Relaxed structures: K2PbSSe

In K2PbSSe, one Se atom in 6 was replaced by As, Sb or Te. All runs used one cell of 30 atoms, in which the atoms and the lattice relaxed.

As substituting for Se in K2PbSSe (P-1), 1 in 6, spin-polarized, relaxed in HSE06:
30
Lattice="9.1297 -4.3649 -0.0147 -2.2726 4.3641 9.3005 -9.126 -8.7221 0.013" pbc="T T T"
K -2.904 -7.572 0.945
K -2.937 -3.277 0.923
K 6.188 -3.329 0.949
Se -6.166 -7.625 1.645
Se 2.938 -7.646 1.648
Se 2.929 -3.275 1.709
S -2.718 -9.807 3.158
S -2.739 -5.436 3.211
S -2.738 -1.115 3.207
Pb -5.301 -5.45 3.335
Pb 3.827 -5.503 3.335
Pb 3.843 -1.049 3.313
K 0.34 -9.81 3.727
K 0.332 -5.446 3.75
K 0.34 -1.093 3.742
K -2.59 -7.645 5.536
K -2.602 1.091 5.515
K -2.586 -3.261 5.569
Pb 3.02 -3.264 5.938
Pb -6.109 -7.584 6.061
S 0.46 -7.625 6.082
Pb -6.107 -3.323 6.072
S 0.47 -3.262 6.096
S 0.45 1.078 6.086
As -5.127 -5.454 7.609
Se -5.209 -1.084 7.605
Se 3.922 -1.089 7.599
K -8.547 -5.456 8.38
K 0.638 -5.447 8.359
K 0.65 -1.087 8.379

As substituting for Se in K2PbSSe (P-1), 1 in 6, spin-polarized, relaxed in PBEsol (doubtful: it relaxed to a cell whose proportions differ from the given one's by over 8%):
30
Lattice="9.0321 -4.2793 0.0707 -2.161 4.2791 9.1111 -9.0311 -8.5565 -0.0712" pbc="T T T"
K -2.885 -7.447 0.884
K -2.893 -3.213 0.864
K 6.105 -3.244 0.985
Se -6.134 -7.47 1.559
Se 2.899 -7.501 1.63
Se 2.866 -3.216 1.742
S -2.639 -9.613 3.1
S -2.65 -5.336 3.118
S -2.643 -1.095 3.125
Pb -5.209 -5.343 3.261
Pb 3.833 -1.006 3.342
Pb 3.828 -5.421 3.36
K 0.386 -9.628 3.607
K 0.384 -5.344 3.634
K 0.39 -1.068 3.634
K -2.544 1.07 5.444
K -2.53 -7.483 5.466
K -2.527 -3.211 5.485
Pb 3.036 -3.201 5.807
Pb -5.99 -7.408 5.874
Pb -5.981 -3.297 5.885
S 0.487 -7.492 5.961
S 0.488 -3.198 5.985
S 0.47 1.066 5.972
As -4.988 -5.356 7.448
Se -5.035 -1.064 7.397
Se 3.99 -1.068 7.48
K -8.369 -5.357 8.166
K 0.724 -5.349 8.205
K 0.731 -1.059 8.235

As substituting for Se in K2PbSSe (P-1), 1 in 6, spin-polarized, relaxed in r2SCAN:
30
Lattice="9.0769 -4.3493 0.0478 -2.1958 4.3489 9.2224 -9.074 -8.6925 -0.0495" pbc="T T T"
K -2.871 -7.553 0.905
K -2.894 -3.266 0.881
K 6.163 -3.31 0.973
Se -6.147 -7.594 1.584
Se 2.916 -7.621 1.641
Se 2.895 -3.265 1.721
S -2.669 -9.773 3.127
S -2.685 -5.418 3.172
S -2.682 -1.111 3.168
Pb -5.25 -5.429 3.289
Pb 3.837 -1.037 3.337
Pb 3.827 -5.495 3.356
K 0.381 -9.78 3.651
K 0.375 -5.425 3.68
K 0.382 -1.087 3.675
K -2.552 -7.621 5.519
K -2.567 1.086 5.505
K -2.548 -3.246 5.55
Pb 3.047 -3.253 5.9
S 0.487 -7.603 6.031
Pb -6.026 -7.54 5.979
Pb -6.021 -3.331 5.99
S 0.475 1.077 6.04
S 0.493 -3.249 6.054
Se -5.099 -1.079 7.521
As -5.048 -5.437 7.558
Se 3.98 -1.086 7.577
K -8.465 -5.439 8.28
K 0.68 -5.431 8.31
K 0.694 -1.08 8.336

Sb substituting for Se in K2PbSSe (P-1), 1 in 6, spin-polarized, relaxed in HSE06:
30
Lattice="9.1793 -4.4314 -0.093 -2.3654 4.427 9.3456 -9.1462 -8.7937 0.0744" pbc="T T T"
K 6.205 -3.421 0.944
K -2.937 -7.607 1.006
K -2.996 -3.292 0.981
Se 2.95 -3.336 1.63
Se -6.186 -7.692 1.695
Se 2.939 -7.745 1.651
S -2.746 -9.908 3.177
S -2.77 -5.473 3.229
Pb 3.828 -1.104 3.245
Pb 3.808 -5.549 3.284
S -2.8 -1.12 3.27
Pb -5.334 -5.506 3.387
K 0.334 -9.896 3.757
K 0.3 -5.484 3.758
K 0.291 -1.078 3.771
K -2.605 -7.707 5.52
K -2.658 1.116 5.543
K -2.602 -3.303 5.567
Pb 2.995 -3.294 5.937
Pb -6.177 -7.784 6.05
S 0.446 -7.68 6.083
S 0.443 -3.284 6.077
Pb -6.174 -3.189 6.107
S 0.398 1.094 6.107
Sb -4.953 -5.493 7.608
Se 3.839 -1.14 7.624
Se -5.351 -1.02 7.72
K -8.583 -5.481 8.433
K 0.535 -5.481 8.364
K 0.576 -1.114 8.379

Sb substituting for Se in K2PbSSe (P-1), 1 in 6, spin-polarized, relaxed in PBEsol (doubtful: it relaxed to a cell whose proportions differ from the given one's by over 8%):
30
Lattice="9.0724 -4.337 0.0003 -2.243 4.3356 9.1467 -9.055 -8.6377 -0.0112" pbc="T T T"
K -2.953 -3.233 0.921
K -2.926 -7.481 0.961
K 6.117 -3.338 0.989
Se 2.89 -7.586 1.637
Se -6.164 -7.548 1.621
Se 2.871 -3.27 1.664
S -2.675 -9.725 3.117
S -2.685 -5.37 3.145
S -2.706 -1.105 3.189
Pb 3.799 -5.457 3.313
Pb -5.246 -5.393 3.324
Pb 3.812 -1.065 3.278
K 0.371 -9.725 3.625
K 0.351 -5.386 3.634
K 0.347 -1.062 3.649
K -2.543 -7.566 5.439
K -2.535 -3.24 5.485
K -2.594 1.091 5.474
Pb 3.02 -3.236 5.809
Pb -6.058 -7.611 5.855
Pb -6.042 -3.179 5.904
S 0.471 -7.549 5.953
S 0.471 -3.227 5.963
S 0.425 1.076 5.982
Sb -4.838 -5.406 7.457
Se 3.922 -1.114 7.497
Se -5.163 -1.017 7.505
K -8.415 -5.389 8.208
K 0.625 -5.388 8.211
K 0.667 -1.088 8.228

Sb substituting for Se in K2PbSSe (P-1), 1 in 6, spin-polarized, relaxed in r2SCAN:
30
Lattice="9.1174 -4.4165 -0.0276 -2.2833 4.413 9.2614 -9.0884 -8.772 0.0109" pbc="T T T"
K -2.948 -3.287 0.94
K -2.904 -7.58 0.976
K 6.175 -3.415 0.971
Se -6.167 -7.667 1.635
Se 2.912 -7.721 1.641
Se 2.905 -3.325 1.643
S -2.693 -9.886 3.135
S -2.72 -5.455 3.205
S -2.74 -1.12 3.23
Pb -5.288 -5.485 3.343
Pb 3.802 -5.543 3.304
Pb 3.82 -1.094 3.266
K 0.372 -9.876 3.67
K 0.344 -5.466 3.687
K 0.342 -1.073 3.695
K -2.565 -7.708 5.497
K -2.559 -3.275 5.549
K -2.62 1.11 5.531
Pb 3.025 -3.287 5.897
Pb -6.086 -7.745 5.963
S 0.472 -7.665 6.027
S 0.47 -3.273 6.031
Pb -6.081 -3.204 6.016
S 0.425 1.093 6.057
Sb -4.87 -5.482 7.568
Se 3.902 -1.138 7.596
Se -5.232 -1.022 7.63
K -8.503 -5.468 8.327
K 0.573 -5.469 8.311
K 0.623 -1.109 8.33

Te substituting for Se in K2PbSSe (P-1), 1 in 6, relaxed in HSE06:
30
Lattice="9.1429 -4.3934 -0.0835 -2.3439 4.3955 9.3693 -9.1485 -8.7984 0.0846" pbc="T T T"
K 6.215 -3.344 0.947
K -2.951 -7.655 1.028
K -2.99 -3.296 0.981
Se 2.943 -3.297 1.599
Se -6.209 -7.692 1.732
Se 2.904 -7.696 1.662
S -2.786 -5.478 3.242
S -2.793 -9.896 3.278
Pb 3.778 -5.479 3.27
S -2.8 -1.119 3.282
Pb 3.792 -1.113 3.264
Pb -5.346 -5.496 3.392
K 0.283 -9.892 3.796
K 0.267 -5.495 3.774
K 0.264 -1.107 3.786
K -2.632 -7.663 5.592
K -2.638 -3.329 5.606
K -2.647 1.097 5.604
Pb -6.165 -7.822 6.018
Pb 2.979 -3.3 5.98
Pb -6.157 -3.177 6.018
S 0.436 -7.688 6.123
S 0.42 -3.299 6.104
S 0.43 1.092 6.126
Se 3.832 -1.133 7.65
Te -4.978 -5.503 7.692
Se -5.322 -1.068 7.739
K 0.549 -5.487 8.404
K 0.582 -1.116 8.397
K -8.501 -5.493 8.471

Te substituting for Se in K2PbSSe (P-1), 1 in 6, relaxed in PBEsol (doubtful: it relaxed to a cell whose proportions differ from the given one's by over 8%):
30
Lattice="9.0511 -4.3391 0.0098 -2.2282 4.337 9.1554 -9.0506 -8.6769 -0.0072" pbc="T T T"
K -2.947 -3.252 0.925
K -2.917 -7.542 0.979
K 6.154 -3.308 0.982
Se 2.896 -3.257 1.607
Se -6.157 -7.585 1.652
Se 2.872 -7.6 1.666
S -2.689 -9.767 3.178
S -2.69 -5.397 3.164
S -2.699 -1.102 3.187
Pb -5.249 -5.418 3.319
Pb 3.787 -5.408 3.279
Pb 3.798 -1.106 3.273
K 0.346 -9.765 3.672
K 0.329 -5.422 3.664
K 0.33 -1.091 3.666
K -2.564 -7.577 5.484
K -2.568 -3.259 5.502
K -2.585 1.083 5.504
Pb -6.05 -7.701 5.797
Pb 3.01 -3.258 5.849
Pb -6.042 -3.147 5.797
S 0.459 -7.59 5.998
S 0.452 -3.257 5.984
S 0.447 1.077 6.002
Te -4.857 -5.426 7.492
Se -5.154 -1.056 7.518
Se 3.903 -1.115 7.521
K -8.344 -5.416 8.225
K 0.647 -5.42 8.247
K 0.669 -1.104 8.237

Te substituting for Se in K2PbSSe (P-1), 1 in 6, relaxed in r2SCAN:
30
Lattice="9.089 -4.3853 -0.0215 -2.2673 4.3875 9.2884 -9.096 -8.7852 0.0236" pbc="T T T"
K -2.951 -3.291 0.945
K -2.92 -7.633 0.997
K 6.194 -3.347 0.974
Se 2.908 -3.292 1.603
Se -6.19 -7.678 1.676
Se 2.877 -7.684 1.661
S -2.738 -9.884 3.233
S -2.735 -5.464 3.213
S -2.744 -1.118 3.245
Pb 3.775 -5.471 3.287
Pb 3.79 -1.113 3.279
Pb -5.299 -5.484 3.35
K 0.326 -9.881 3.719
K 0.312 -5.486 3.708
K 0.314 -1.103 3.714
K -2.593 -7.666 5.565
K -2.596 -3.308 5.585
K -2.611 1.096 5.59
Pb -6.084 -7.805 5.926
Pb 3.01 -3.296 5.948
Pb -6.076 -3.179 5.926
S 0.458 -7.678 6.075
S 0.448 -3.293 6.06
S 0.453 1.09 6.08
Te -4.892 -5.495 7.627
Se 3.886 -1.131 7.631
Se -5.219 -1.069 7.661
K -8.422 -5.484 8.367
K 0.583 -5.48 8.358
K 0.622 -1.115 8.352
